Relaxed structures: NbNi2Al

In NbNi2Al, one Nb atom in 8 was replaced by Mn, Zr or Mo. All runs used one cell of 32 atoms, in which the atoms and the lattice relaxed.

Mn substituting for Nb in NbNi2Al (Fm-3m), 1 in 8, spin-polarized, relaxed in PBEsol (VASP):
{"group": "Fm-3m", "cell": {"a": 11.811}, "sites": [["Al", "8c", 0.25, 0.25, 0.25], ["Al", "24e", 0, 0, 0.2527], ["Mn", "4b", 0, 0, 0.5], ["Nb", "4a", 0, 0, 0], ["Nb", "24d", 0, 0.25, 0.25], ["Ni", "32f", 0.1246, 0.1246, 0.1246], ["Ni", "32f", 0.1254, 0.1254, 0.3746]]}

Zr substituting for Nb in NbNi2Al (Fm-3m), 1 in 8, relaxed in PBEsol (VASP):
{"group": "Fm-3m", "cell": {"a": 11.883}, "sites": [["Al", "8c", 0.25, 0.25, 0.25], ["Al", "24e", 0, 0, 0.2488], ["Nb", "4a", 0, 0, 0], ["Nb", "24d", 0, 0.25, 0.25], ["Ni", "32f", 0.1251, 0.1251, 0.1251], ["Ni", "32f", 0.1283, 0.1283, 0.3717], ["Zr", "4b", 0, 0, 0.5]]}

Mo substituting for Nb in NbNi2Al (Fm-3m), 1 in 8, relaxed in PBEsol (VASP):
{"group": "Fm-3m", "cell": {"a": 11.829}, "sites": [["Al", "8c", 0.25, 0.25, 0.25], ["Al", "24e", 0, 0, 0.2518], ["Mo", "4b", 0, 0, 0.5], ["Nb", "4a", 0, 0, 0], ["Nb", "24d", 0, 0.25, 0.25], ["Ni", "32f", 0.1244, 0.1244, 0.3756], ["Ni", "32f", 0.1244, 0.1244, 0.1244]]}
